Relaxed structures: Hf2ZrTa3N6

One point defect at a time was put into Hf2ZrTa3N6: Hf vacancy (site 2 of 2); Hf-on-Ta antisite (site 1 of 3). The perfect cell has 48 atoms. Its lattice was held, and the atoms relaxed.

A neutral Hf vacancy (site 2 of 2) in Hf2ZrTa3N6 (P3m1), 48-atom cell, relaxed in r2SCAN:
{"group": "P3m1", "cell": {"a": 6.078, "c": 16.673}, "sites": [["Hf", "1b", "1/3", "2/3", 0.7503], ["Hf", "3d", 0.3324, 0.1662, 0.7509], ["Hf", "3d", 0.3452, 0.1726, 0.0834], ["N", "1a", 0, 0, 0.0008], ["N", "1a", 0, 0, 0.1654], ["N", "1a", 0, 0, 0.3305], ["N", "1a", 0, 0, 0.4944], ["N", "1a", 0, 0, 0.6704], ["N", "1a", 0, 0, 0.8386], ["N", "3d", 0.0035, 0.5018, 0.3312], ["N", "3d", 0.0038, 0.5019, 0.8379], ["N", "3d", 0.5002, 0.0004, 0.4944], ["N", "3d", 0.5003, 0.0007, 0.6701], ["N", "3d", 0.505, 0.0099, 0.1692], ["N", "3d", 0.5055, 0.0109, 0.997], ["Ta", "1b", "1/3", "2/3", 0.4153], ["Ta", "1c", "2/3", "1/3", 0.2501], ["Ta", "1c", "2/3", "1/3", 0.9156], ["Ta", "3d", 0.1682, 0.3364, 0.2448], ["Ta", "3d", 0.1684, 0.3368, 0.9208], ["Ta", "3d", 0.3319, 0.166, 0.4152], ["Zr", "1c", "2/3", "1/3", 0.5849], ["Zr", "3d", 0.1666, 0.3332, 0.5851]]}

A neutral Hf vacancy (site 2 of 2) in Hf2ZrTa3N6 (P3m1), 48-atom cell, relaxed in PBEsol:
{"group": "P3m1", "cell": {"a": 6.058, "c": 16.512}, "sites": [["Hf", "1b", "1/3", "2/3", 0.7503], ["Hf", "3d", 0.3325, 0.1662, 0.7508], ["Hf", "3d", 0.3439, 0.172, 0.0834], ["N", "1a", 0, 0, 0.0005], ["N", "1a", 0, 0, 0.1662], ["N", "1a", 0, 0, 0.3304], ["N", "1a", 0, 0, 0.4941], ["N", "1a", 0, 0, 0.6697], ["N", "1a", 0, 0, 0.8392], ["N", "3d", 0.0038, 0.5019, 0.3314], ["N", "3d", 0.004, 0.502, 0.8383], ["N", "3d", 0.5002, 0.0005, 0.4942], ["N", "3d", 0.5003, 0.0006, 0.6693], ["N", "3d", 0.5045, 0.0089, 0.1696], ["N", "3d", 0.5048, 0.0097, 0.9971], ["Ta", "1b", "1/3", "2/3", 0.4153], ["Ta", "1c", "2/3", "1/3", 0.2504], ["Ta", "1c", "2/3", "1/3", 0.9157], ["Ta", "3d", 0.1682, 0.3363, 0.245], ["Ta", "3d", 0.1683, 0.3365, 0.921], ["Ta", "3d", 0.3321, 0.1661, 0.4151], ["Zr", "1c", "2/3", "1/3", 0.5846], ["Zr", "3d", 0.1666, 0.3331, 0.5848]]}

A neutral Hf-on-Ta antisite (site 1 of 3) in Hf2ZrTa3N6 (P3m1), 48-atom cell, relaxed in r2SCAN:
{"group": "P3m1", "cell": {"a": 6.078, "c": 16.673}, "sites": [["Hf", "1a", 0, 0, 0.917], ["Hf", "1c", "2/3", "1/3", 0.0828], ["Hf", "1c", "2/3", "1/3", 0.7491], ["Hf", "3d", 0.1664, 0.3328, 0.7494], ["Hf", "3d", 0.1664, 0.3329, 0.0825], ["N", "1b", "1/3", "2/3", 0.1694], ["N", "1b", "1/3", "2/3", 0.3323], ["N", "1b", "1/3", "2/3", 0.4951], ["N", "1b", "1/3", "2/3", 0.6693], ["N", "1b", "1/3", "2/3", 0.8364], ["N", "1b", "1/3", "2/3", 0.9977], ["N", "3d", 0.3322, 0.1661, 0.6692], ["N", "3d", 0.3325, 0.1662, 0.1697], ["N", "3d", 0.3334, 0.1667, 0.3323], ["N", "3d", 0.3336, 0.1668, 0.4951], ["N", "3d", 0.3383, 0.1692, 0.9983], ["N", "3d", 0.3389, 0.1695, 0.8354], ["Ta", "1a", 0, 0, 0.2493], ["Ta", "1c", "2/3", "1/3", 0.4165], ["Ta", "3d", 0.0001, 0.5, 0.2489], ["Ta", "3d", 0.1667, 0.3334, 0.4166], ["Ta", "3d", 0.5002, 0.0003, 0.9173], ["Zr", "1a", 0, 0, 0.585], ["Zr", "3d", 0.0002, 0.5001, 0.5854]]}

A neutral Hf-on-Ta antisite (site 1 of 3) in Hf2ZrTa3N6 (P3m1), 48-atom cell, relaxed in PBEsol:
{"group": "P3m1", "cell": {"a": 6.058, "c": 16.512}, "sites": [["Hf", "1a", 0, 0, 0.9171], ["Hf", "1c", "2/3", "1/3", 0.0833], ["Hf", "1c", "2/3", "1/3", 0.749], ["Hf", "3d", 0.1665, 0.333, 0.0828], ["Hf", "3d", 0.1665, 0.333, 0.7495], ["N", "1b", "1/3", "2/3", 0.1695], ["N", "1b", "1/3", "2/3", 0.3324], ["N", "1b", "1/3", "2/3", 0.4949], ["N", "1b", "1/3", "2/3", 0.6687], ["N", "1b", "1/3", "2/3", 0.8368], ["N", "1b", "1/3", "2/3", 0.9978], ["N", "3d", 0.3321, 0.166, 0.6685], ["N", "3d", 0.3324, 0.1662, 0.1698], ["N", "3d", 0.3334, 0.1667, 0.3325], ["N", "3d", 0.3336, 0.1668, 0.4949], ["N", "3d", 0.3384, 0.1692, 0.9985], ["N", "3d", 0.3391, 0.1696, 0.8358], ["Ta", "1a", 0, 0, 0.2494], ["Ta", "1c", "2/3", "1/3", 0.4164], ["Ta", "3d", 0.0001, 0.5, 0.249], ["Ta", "3d", 0.1667, 0.3335, 0.4164], ["Ta", "3d", 0.5003, 0.0007, 0.9175], ["Zr", "1a", 0, 0, 0.5845], ["Zr", "3d", 0.0001, 0.5001, 0.5849]]}
